Relaxed structures: BaHfNi4Al6

A uniaxial stress strained BaHfNi4Al6 along [1-100]. Positive strain is tensile. The atoms and the rest of the lattice relaxed, so that the only stress is the imposed one.

BaHfNi4Al6 (P6/mmm), -1% uniaxial strain along [1-100], relaxed in PBEsol (VASP):
{"group": "Cmmm", "cell": {"a": 5.303, "b": 9.039, "c": 7.939}, "sites": [["Al", "4l", 0, 0.5, 0.2511], ["Al", "8m", 0.25, 0.25, 0.262], ["Ba", "2a", 0, 0, 0], ["Hf", "2d", 0, 0, 0.5], ["Ni", "4i", 0, 0.3306, 0], ["Ni", "4j", 0, 0.3433, 0.5]]}

BaHfNi4Al6 (P6/mmm), -2% uniaxial strain along [1-100], relaxed in PBEsol (VASP):
{"group": "Cmmm", "cell": {"a": 5.32, "b": 8.948, "c": 7.957}, "sites": [["Al", "4l", 0, 0.5, 0.2508], ["Al", "8m", 0.25, 0.25, 0.2624], ["Ba", "2a", 0, 0, 0], ["Hf", "2d", 0, 0, 0.5], ["Ni", "4i", 0, 0.3309, 0], ["Ni", "4j", 0, 0.3429, 0.5]]}

BaHfNi4Al6 (P6/mmm), -3% uniaxial strain along [1-100], relaxed in PBEsol (VASP):
{"group": "Cmmm", "cell": {"a": 5.339, "b": 8.856, "c": 7.976}, "sites": [["Al", "4l", 0, 0.5, 0.2503], ["Al", "8m", 0.25, 0.25, 0.263], ["Ba", "2a", 0, 0, 0], ["Hf", "2d", 0, 0, 0.5], ["Ni", "4i", 0, 0.3312, 0], ["Ni", "4j", 0, 0.3428, 0.5]]}

BaHfNi4Al6 (P6/mmm), -3% uniaxial strain along [1-100], other dimensions held, relaxed in PBEsol (VASP):
{"group": "Cmmm", "cell": {"a": 5.271, "b": 8.856, "c": 7.932}, "sites": [["Al", "4l", 0, 0.5, 0.2512], ["Al", "8m", 0.25, 0.25, 0.2619], ["Ba", "2a", 0, 0, 0], ["Hf", "2d", 0, 0, 0.5], ["Ni", "4i", 0, 0.3311, 0], ["Ni", "4j", 0, 0.3417, 0.5]]}
